Computed properties of Ti4SiGe3 (Cm)

This crystal was built from Co4SiGe3 (Cm; itself made from CoGe by substitution) by replacing Co by Ti.

How was it computed?
The DFT code relaxed the cell in PBEsol, with the DFT code's soft PAW datasets, plane waves to 420 eV, Gaussian smearing of 0.1 eV. A copy was also relaxed with the machine-learned potential MACE-MPA-0 and r2SCAN+rVV10.

Computing times, on virtual CPUs of a shared Intel Xeon (Granite Rapids) server
Method | k-points | One run
PBEsol | 10×10×7 | 3.8 min on 2 CPUs
r2SCAN+rVV10 | 10×10×7 | 1.7 min on 4 CPUs
MACE-MPA-0 | n/a | under 1 s on 1 CPU
One run is the wall time to compute the 8-atom cell from scratch, at fixed geometry with those k-points, plus any analysis of its bands, orbitals and charges, which differs between methods.

The cell's proportions changed by 52% as it relaxed. The density of states is a broadened average over interpolated bands, and can be 20% or more from the value at the Fermi level itself.

Where are the atoms?
data_Ti4SiGe3
_symmetry_space_group_name_H-M 'Cm'
_symmetry_Int_Tables_number 8
_cell_length_a 12.594
_cell_length_b 3.435
_cell_length_c 6.788
_cell_angle_alpha 90
_cell_angle_beta 114.42
_cell_angle_gamma 90
loop_
_atom_site_label
_atom_site_fract_x
_atom_site_fract_y
_atom_site_fract_z
Si1 0.4141 0 0.6895
Ti1 0.9998 0 0.9968
Ti2 0.9974 0 0.5027
Ti3 0.7603 0 0.6829
Ti4 0.2438 0 0.3186
Ge1 0.8266 0 0.1075
Ge2 0.1738 0 0.8915
Ge3 0.5843 0 0.3105

What does the calculation predict?
Method | Formation energy (eV/atom) | Volume per atom (Å³) | Bulk modulus (GPa) | Density of states at E_F (states/eV per atom)
PBEsol | −0.500 | 16.71 | n/a | 0.84
MACE-MPA-0 | −0.467 | 17.20 | 106 | n/a
r2SCAN+rVV10 | −0.504 | 17.01 | n/a | 0.72

It has no band gap in PBEsol, and the states at the Fermi level are mainly Ti d.

What is known of its stability?
At 0 K, MACE-MPA-0 finds no imaginary vibration in a supercell of 64 atoms.